Relaxed structures: Na4AgI5

One point defect at a time was put into Na4AgI5: Na vacancy (site 2 of 2); I vacancy (site 1 of 3); I vacancy (site 2 of 3). The perfect cell has 30 atoms. Its lattice was held, and the atoms relaxed.

Na4AgI5 (R-3m), relaxed in r2SCAN:
{"group": "R-3m", "cell": {"a": 4.519, "c": 55.307}, "sites": [["Ag", "3a", 0, 0, 0], ["I", "3b", 0, 0, 0.5], ["I", "6c", 0, 0, 0.0986], ["I", "6c", 0, 0, 0.303], ["Na", "6c", 0, 0, 0.2007], ["Na", "6c", 0, 0, 0.398]]}

A neutral Na vacancy (site 2 of 2) in Na4AgI5 (R-3m), 30-atom cell, spin-polarized, relaxed in r2SCAN:
29
Lattice="-6.7781 -3.9133 0 -6.7781 3.9133 0 -2.2593 -1.3044 -18.4358" pbc="T T T"
Ag -9.018 -5.207 -18.332
Ag -11.296 -1.327 -18.332
Ag -6.798 -1.292 -18.332
I -6.871 -3.967 -16.828
I -8.943 -0.054 -16.827
I -4.518 0.108 -16.827
Na -9.037 -2.609 -14.666
Na -6.778 1.305 -14.666
I -11.297 -1.305 -12.974
I -6.779 -1.304 -12.974
I -2.258 -1.304 -12.972
Na -6.777 -3.913 -11.168
Na -9.037 0 -11.168
Na -4.519 0 -11.168
I -9.037 -2.606 -9.206
I -4.521 -2.61 -9.213
I -6.775 1.303 -9.206
Na -11.296 -1.304 -7.399
Na -6.777 -1.305 -7.399
Na -2.26 -1.305 -7.412
I -6.79 -3.92 -5.445
I -9.038 0.015 -5.445
I -4.506 -0.008 -5.445
Na -9.038 -2.602 -3.642
Na -4.525 -2.613 -3.642
Na -6.772 1.301 -3.642
I -11.298 -1.306 -1.725
I -6.78 -1.305 -1.725
I -2.261 -1.305 -1.511

A neutral Na vacancy (site 2 of 2) in Na4AgI5 (R-3m), 30-atom cell, spin-polarized, relaxed in PBEsol:
29
Lattice="-6.69 -3.8625 0 -6.69 3.8625 0 -2.23 -1.2875 -18.2478" pbc="T T T"
Ag -11.15 -1.304 -18.138
Ag -6.704 -1.279 -18.138
Ag -2.217 -1.28 -18.139
I -6.764 -3.905 -16.703
I -8.846 -0.043 -16.701
I -4.46 0.085 -16.701
Na -8.92 -2.575 -14.552
Na -6.691 1.287 -14.552
I -11.15 -1.269 -12.873
I -6.674 -1.297 -12.873
I -2.246 -1.297 -12.871
Na -6.703 -3.87 -11.066
Na -8.907 -0.007 -11.067
Na -4.46 0.015 -11.067
I -8.92 -2.572 -9.116
I -4.462 -2.576 -9.13
I -6.687 1.286 -9.116
Na -11.15 -1.283 -7.314
Na -6.686 -1.29 -7.314
Na -2.234 -1.29 -7.325
I -6.7 -3.868 -5.374
I -8.919 0.011 -5.373
I -4.45 -0.005 -5.373
Na -8.92 -2.571 -3.573
Na -4.464 -2.577 -3.574
Na -6.686 1.286 -3.573
I -11.15 -1.288 -1.644
I -6.69 -1.287 -1.644
I -2.23 -1.287 -1.456

A neutral I vacancy (site 1 of 3) in Na4AgI5 (R-3m), 30-atom cell, spin-polarized, relaxed in r2SCAN:
{"group": "C2/m", "cell": {"a": 7.827, "b": 13.556, "c": 18.619, "beta": 98.05}, "sites": [["Ag", "2a", 0, 0, 0], ["Ag", "4g", 0, 0.3333, 0], ["I", "4h", 0, 0.1667, 0.5], ["I", "4i", 0.0983, 0, 0.2977], ["I", "4i", 0.197, 0.5, 0.0915], ["I", "8j", 0.0997, 0.3329, 0.2977], ["I", "8j", 0.1971, 0.1666, 0.0914], ["Na", "4i", 0.1016, 0.5, 0.8048], ["Na", "4i", 0.2101, 0, 0.5993], ["Na", "8j", 0.1017, 0.1667, 0.8051], ["Na", "8j", 0.1945, 0.3386, 0.5993]]}

A neutral I vacancy (site 1 of 3) in Na4AgI5 (R-3m), 30-atom cell, spin-polarized, relaxed in PBEsol:
{"group": "C2/m", "cell": {"a": 7.725, "b": 13.38, "c": 18.429, "beta": 98.03}, "sites": [["Ag", "2a", 0, 0, 0], ["Ag", "4g", 0, 0.3333, 0], ["I", "4h", 0, 0.1667, 0.5], ["I", "4i", 0.0979, 0, 0.2964], ["I", "4i", 0.1957, 0.5, 0.0882], ["I", "8j", 0.0995, 0.3328, 0.2964], ["I", "8j", 0.196, 0.1666, 0.0881], ["Na", "4i", 0.1023, 0.5, 0.8071], ["Na", "4i", 0.209, 0, 0.6006], ["Na", "8j", 0.1025, 0.1667, 0.8076], ["Na", "8j", 0.1956, 0.3378, 0.6005]]}

A neutral I vacancy (site 2 of 3) in Na4AgI5 (R-3m), 30-atom cell, spin-polarized, relaxed in r2SCAN:
29
Lattice="-6.7781 -3.9133 0 -6.7781 3.9133 0 -2.2593 -1.3044 -18.4358" pbc="T T T"
Ag -11.294 -1.303 -18.398
Ag -6.784 -1.304 -18.423
Ag -9.04 2.603 -18.423
I -6.79 -3.914 -16.727
I -9.035 0.001 -16.722
I -4.525 -0.01 -16.727
Na -9.108 -2.582 -14.827
Na -11.309 1.23 -14.827
Na -6.698 1.351 -14.806
I -6.785 -1.306 -12.983
I -9.042 2.603 -12.983
Na -13.475 -0.045 -11.159
Na -4.517 0.092 -11.159
Na -9.097 -0.034 -11.128
I -9.028 -2.613 -9.253
I -4.518 -2.598 -9.253
I -6.778 1.305 -9.247
Na -11.291 -1.301 -7.355
Na -6.777 -1.304 -7.352
Na -2.259 -1.303 -7.352
I -13.555 -0.001 -5.463
I -9.036 0.001 -5.462
I -4.519 0.001 -5.463
Na -9.038 -2.611 -3.571
Na -4.521 -2.608 -3.571
Na -6.777 1.305 -3.568
I -11.296 -1.304 -1.661
I -6.781 -1.305 -1.662
I -9.039 2.606 -1.662

A neutral I vacancy (site 2 of 3) in Na4AgI5 (R-3m), 30-atom cell, spin-polarized, relaxed in PBEsol:
29
Lattice="-6.69 -3.8625 0 -6.69 3.8625 0 -2.23 -1.2875 -18.2478" pbc="T T T"
Ag -11.15 -1.287 -18.215
Ag -6.695 -1.288 -18.246
Ag -8.923 2.571 -18.246
I -6.702 -3.864 -16.616
I -8.917 0.002 -16.613
I -4.467 -0.01 -16.616
Na -8.981 -2.551 -14.725
Na -11.16 1.222 -14.725
Na -6.623 1.326 -14.712
I -6.697 -1.286 -12.874
I -8.922 2.568 -12.874
Na -13.319 -0.033 -11.045
Na -8.964 -0.026 -11.021
Na -4.458 0.069 -11.045
I -8.912 -2.578 -9.159
I -4.459 -2.566 -9.159
I -6.688 1.289 -9.154
Na -11.145 -1.285 -7.262
Na -6.689 -1.287 -7.258
Na -2.229 -1.287 -7.258
I -13.38 -0.001 -5.383
I -8.92 0 -5.383
I -4.46 0.001 -5.383
Na -8.92 -2.578 -3.496
Na -4.462 -2.574 -3.496
Na -6.689 1.288 -3.494
I -11.145 -1.285 -1.587
I -6.694 -1.286 -1.585
I -8.921 2.57 -1.585
